Relaxed structures: HgZnSeTe

In HgZnSeTe, every Hg atom was replaced by Be or Cd. Each began in the structure of HgZnSeTe, and the atoms and the lattice relaxed within its symmetry.

HgZnSeTe (R3m), relaxed in PBEsol (our DFT code):
{"group": "R3m", "cell": {"a": 4.285, "c": 21.321}, "sites": [["Hg", "3a", 0, 0, 0.7423], ["Se", "3a", 0, 0, 0.6193], ["Te", "3a", 0, 0, 0.1327], ["Zn", "3a", 0, 0, 0.2557]]}

HgZnSeTe (R3m), relaxed in mBEEF (VASP):
{"group": "R3m", "cell": {"a": 4.346, "c": 21.291}, "sites": [["Hg", "3a", 0, 0, 0.2559], ["Se", "3a", 0, 0, 0.3808], ["Te", "3a", 0, 0, 0.8699], ["Zn", "3a", 0, 0, 0.7435]]}

HgZnSeTe (R3m), relaxed in PBE0 (VASP):
{"group": "R3m", "cell": {"a": 4.326, "c": 21.443}, "sites": [["Hg", "3a", 0, 0, 0.2569], ["Se", "3a", 0, 0, 0.3803], ["Te", "3a", 0, 0, 0.868], ["Zn", "3a", 0, 0, 0.7448]]}

HgZnSeTe (R3m), relaxed in HSE06 (VASP):
{"group": "R3m", "cell": {"a": 4.336, "c": 21.436}, "sites": [["Hg", "3a", 0, 0, 0.7432], ["Se", "3a", 0, 0, 0.6197], ["Te", "3a", 0, 0, 0.1318], ["Zn", "3a", 0, 0, 0.2553]]}

HgZnSeTe (R3m), relaxed in vdW-DF-C09 (SIESTA):
{"group": "R3m", "cell": {"a": 4.338, "c": 21.663}, "sites": [["Hg", "3a", 0, 0, 0.7419], ["Se", "3a", 0, 0, 0.6192], ["Te", "3a", 0, 0, 0.1327], ["Zn", "3a", 0, 0, 0.2562]]}

BeZnSeTe (R3m), relaxed in PBEsol (our DFT code):
{"group": "R3m", "cell": {"a": 3.976, "c": 19.409}, "sites": [["Be", "3a", 0, 0, 0.7448], ["Se", "3a", 0, 0, 0.6309], ["Te", "3a", 0, 0, 0.1198], ["Zn", "3a", 0, 0, 0.2545]]}

BeZnSeTe (R3m), relaxed in mBEEF (VASP):
{"group": "R3m", "cell": {"a": 4.013, "c": 19.617}, "sites": [["Be", "3a", 0, 0, 0.2549], ["Se", "3a", 0, 0, 0.3681], ["Te", "3a", 0, 0, 0.8803], ["Zn", "3a", 0, 0, 0.7467]]}

BeZnSeTe (R3m), relaxed in PBE0 (VASP):
{"group": "R3m", "cell": {"a": 3.999, "c": 19.58}, "sites": [["Be", "3a", 0, 0, 0.7445], ["Se", "3a", 0, 0, 0.6314], ["Te", "3a", 0, 0, 0.1196], ["Zn", "3a", 0, 0, 0.2544]]}

BeZnSeTe (R3m), relaxed in HSE06 (VASP):
{"group": "R3m", "cell": {"a": 4.006, "c": 19.588}, "sites": [["Be", "3a", 0, 0, 0.7445], ["Se", "3a", 0, 0, 0.6315], ["Te", "3a", 0, 0, 0.1195], ["Zn", "3a", 0, 0, 0.2545]]}

CdZnSeTe (R3m), relaxed in PBEsol (our DFT code):
{"group": "R3m", "cell": {"a": 4.27, "c": 21.3}, "sites": [["Cd", "3a", 0, 0, 0.7426], ["Se", "3a", 0, 0, 0.6199], ["Te", "3a", 0, 0, 0.1323], ["Zn", "3a", 0, 0, 0.2552]]}

CdZnSeTe (R3m), relaxed in mBEEF (VASP):
{"group": "R3m", "cell": {"a": 4.326, "c": 21.499}, "sites": [["Cd", "3a", 0, 0, 0.7439], ["Se", "3a", 0, 0, 0.6205], ["Te", "3a", 0, 0, 0.1315], ["Zn", "3a", 0, 0, 0.2541]]}

CdZnSeTe (R3m), relaxed in PBE0 (VASP):
{"group": "R3m", "cell": {"a": 4.314, "c": 21.482}, "sites": [["Cd", "3a", 0, 0, 0.7433], ["Se", "3a", 0, 0, 0.6202], ["Te", "3a", 0, 0, 0.1319], ["Zn", "3a", 0, 0, 0.2546]]}

CdZnSeTe (R3m), relaxed in vdW-DF-C09 (SIESTA):
{"group": "R3m", "cell": {"a": 4.315, "c": 21.546}, "sites": [["Cd", "3a", 0, 0, 0.7426], ["Se", "3a", 0, 0, 0.62], ["Te", "3a", 0, 0, 0.1318], ["Zn", "3a", 0, 0, 0.2555]]}

CdZnSeTe (R3m), held on the lattice of HgZnSeTe, relaxed in PBEsol (our DFT code):
{"group": "R3m", "cell": {"a": 4.285, "c": 21.321}, "sites": [["Cd", "3a", 0, 0, 0.2572], ["Se", "3a", 0, 0, 0.3801], ["Te", "3a", 0, 0, 0.8679], ["Zn", "3a", 0, 0, 0.7448]]}

CdZnSeTe (R3m), held on the lattice of HgZnSeTe, relaxed in r2SCAN (our DFT code):
{"group": "R3m", "cell": {"a": 4.316, "c": 21.515}, "sites": [["Cd", "3a", 0, 0, 0.7428], ["Se", "3a", 0, 0, 0.62], ["Te", "3a", 0, 0, 0.1323], ["Zn", "3a", 0, 0, 0.2548]]}

CdZnSeTe (R3m), held on the lattice of HgZnSeTe, relaxed in mBEEF (VASP):
{"group": "R3m", "cell": {"a": 4.337, "c": 21.365}, "sites": [["Cd", "3a", 0, 0, 0.7442], ["Se", "3a", 0, 0, 0.6203], ["Te", "3a", 0, 0, 0.1313], ["Zn", "3a", 0, 0, 0.2542]]}

CdZnSeTe (R3m), held on the lattice of HgZnSeTe, relaxed in PBE0 (VASP):
{"group": "R3m", "cell": {"a": 4.327, "c": 21.443}, "sites": [["Cd", "3a", 0, 0, 0.2566], ["Se", "3a", 0, 0, 0.3799], ["Te", "3a", 0, 0, 0.8682], ["Zn", "3a", 0, 0, 0.7453]]}

CdZnSeTe (R3m), held on the lattice of HgZnSeTe, relaxed in HSE06 (VASP):
{"group": "R3m", "cell": {"a": 4.337, "c": 21.435}, "sites": [["Cd", "3a", 0, 0, 0.7435], ["Se", "3a", 0, 0, 0.6201], ["Te", "3a", 0, 0, 0.1316], ["Zn", "3a", 0, 0, 0.2547]]}
